Computed properties of Mo3Al4 (I4/mmm)

This crystal was derived from Fe3Al4 (I4/mmm) by replacing Fe by Mo.

The geometry is from r2SCAN (our DFT code, 500 eV cutoff) under symmetry constraints. Values from the hybrid HSE06 (our DFT code), PBEsol (our DFT code) and the machine-learned potential SevenNet-l3i5 follow a separate relaxation.

Computing times, on virtual CPUs of a shared Intel Xeon server
Method | k-points | One run
r2SCAN (our DFT code) | 12×12×12 | 1.9 min on 1 CPU
r2SCAN (VASP) | 12×12×12 | not given
PBEsol (our DFT code) | 12×12×12 | 47 s on 1 CPU
r2SCAN+rVV10 (our DFT code) | 12×12×12 | 43 s on 1 CPU
HSE06 (our DFT code) | 10×10×10 | 48 s on 12 CPUs
SevenNet-l3i5 | n/a | under 1 s on 1 CPU
PBEsol+DMFT (w2dynamics) | 12×12×12 | not given
One run is the wall time to compute the 7-atom cell from scratch, at fixed geometry with those k-points, plus any analysis of its bands, orbitals and charges, which differs between methods. DMFT's k-points and times are for primitive cells, which can have fewer atoms, and one run covers its bands and all the iterations of its loop.

A machine-learned potential finds that this structure, once disturbed, distorts and gains at least 21 meV per atom. HSE06 tends to make a metal's bands too wide and its moments too large, so a GGA is often nearer to measurement. The density of states is a broadened average over interpolated bands, and can be 20% or more from the value at the Fermi level itself.

The crystal is tetragonal, I4/mmm (No. 139), with a = 3.204 Å, c = 20.721 Å. Its sites are Al 4e (0, 0, 0.1436), 4e (0, 0, 0.4315); Mo 2a (0, 0, 0), 4e (0, 0, 0.2834).

Property | r2SCAN | HSE06 | PBEsol | SevenNet-l3i5
Formation energy (eV/atom) | −0.197 | −0.189 | −0.173 | −0.198
Volume per atom (Å³) | 15.19 | 15.10 | 15.05 | 15.23
Bulk modulus (GPa) | 165 | n/a | 162 | 151
Density of states at E_F (states/eV per atom) | 0.62 | 0.41 | 0.68 | n/a
Shear modulus (GPa) | 73 | n/a | 72 | 35
Highest phonon at Γ (cm⁻¹) | n/a | n/a | 345 | 331

It has no band gap in r2SCAN, and the states at the Fermi level are mainly Mo d. It has none in HSE06 either. The force field EAM has no result, as it relaxes the parent to another structure. Dynamical mean-field theory (PBEsol+DMFT in w2dynamics; U = 3.2 eV and J = 0.53 eV on Mo d) describes the paramagnet at 600 K. Such results depend on U and J. The paramagnet is a Fermi liquid. It has a mass enhancement of 1.2 and no large unscreened d moment.

At 0 K, PBEsol finds no imaginary vibration at the zone centre.